Relaxed structures: MgZrSn

Films of MgZrSn were cut with (001) or (100) faces. Each has the bulk's composition, and bare surfaces. Indices refer to the conventional cell of the ordered crystal (P4/nmm). The in-plane lattice was held at the bulk's, and all atoms relaxed.

MgZrSn (P4/nmm), relaxed in PBEsol:
{"group": "P4/nmm", "origin": 2, "cell": {"a": 4.095, "c": 7.747}, "sites": [["Mg", "2a", 0.25, 0.75, 0], ["Sn", "2c", 0.25, 0.25, 0.2739], ["Zr", "2c", 0.25, 0.25, 0.6459]]}

MgZrSn (P4/nmm), relaxed in r2SCAN+rVV10:
{"group": "P4/nmm", "origin": 2, "cell": {"a": 4.119, "c": 7.769}, "sites": [["Mg", "2a", 0.25, 0.75, 0], ["Sn", "2c", 0.25, 0.25, 0.272], ["Zr", "2c", 0.25, 0.25, 0.6453]]}

The (001) surface of MgZrSn (P4/nmm), 7.8 Å film, relaxed in r2SCAN:
6
Lattice="4.1327 0 0 0 4.1327 0 0 0 18.4877" pbc="T T F"
Sn 2.066 0 6.594
Zr 0 2.066 6.649
Mg 0 0 9.244
Mg 2.066 2.066 9.244
Zr 2.066 0 11.838
Sn 0 2.066 11.893

The (001) surface of MgZrSn (P4/nmm), 7.8 Å film, relaxed in PBEsol:
6
Lattice="4.0954 0 0 0 4.0954 0 0 0 18.4877" pbc="T T F"
Sn 2.048 0 6.56
Zr 0 2.048 6.676
Mg 0 0 9.244
Mg 2.048 2.048 9.244
Zr 2.048 0 11.811
Sn 0 2.048 11.927

The (001) surface of MgZrSn (P4/nmm), 7.8 Å film, relaxed in r2SCAN+rVV10:
6
Lattice="4.1193 0 0 0 4.1193 0 0 0 18.4877" pbc="T T F"
Sn 2.06 0 6.606
Zr 0 2.06 6.654
Mg 0 0 9.244
Mg 2.06 2.06 9.244
Zr 2.06 0 11.834
Sn 0 2.06 11.882

The (100) surface of MgZrSn (P4/nmm), 10.2 Å film, relaxed in r2SCAN:
15
Lattice="4.1327 0 0 0 7.79 0 0 0 21.1878" pbc="T T F"
Sn 0 1.991 6.245
Mg 2.066 7.685 6.188
Zr 0 4.755 6.864
Mg 0 0.129 8.445
Zr 2.066 2.874 8.516
Sn 2.066 5.835 8.568
Mg 2.066 0.111 10.594
Sn 0 2.188 10.594
Zr 0 5.077 10.594
Sn 2.066 5.835 12.62
Mg 0 0.129 12.743
Zr 2.066 2.874 12.672
Zr 0 4.755 14.324
Sn 0 1.991 14.943
Mg 2.066 7.685 15

The (100) surface of MgZrSn (P4/nmm), 10.2 Å film, relaxed in PBEsol:
15
Lattice="4.0954 0 0 0 7.7475 0 0 0 21.1878" pbc="T T F"
Mg 2.048 7.588 6.17
Sn 0 1.992 6.267
Zr 0 4.739 6.897
Mg 0 0.137 8.439
Zr 2.048 2.877 8.536
Sn 2.048 5.803 8.6
Mg 2.048 0.125 10.594
Sn 0 2.18 10.594
Zr 0 5.04 10.594
Sn 2.048 5.803 12.588
Mg 0 0.137 12.749
Zr 2.048 2.877 12.652
Zr 0 4.739 14.29
Sn 0 1.992 14.921
Mg 2.048 7.588 15.018

The (100) surface of MgZrSn (P4/nmm), 10.2 Å film, relaxed in r2SCAN+rVV10:
15
Lattice="4.1193 0 0 0 7.7696 0 0 0 21.1878" pbc="T T F"
Mg 2.06 7.649 6.172
Sn 0 1.99 6.256
Zr 0 4.753 6.858
Mg 0 0.129 8.441
Zr 2.06 2.87 8.522
Sn 2.06 5.822 8.574
Mg 2.06 0.109 10.594
Sn 0 2.176 10.594
Zr 0 5.059 10.594
Sn 2.06 5.822 12.613
Mg 0 0.129 12.746
Zr 2.06 2.87 12.666
Zr 0 4.753 14.329
Sn 0 1.99 14.932
Mg 2.06 7.649 15.016
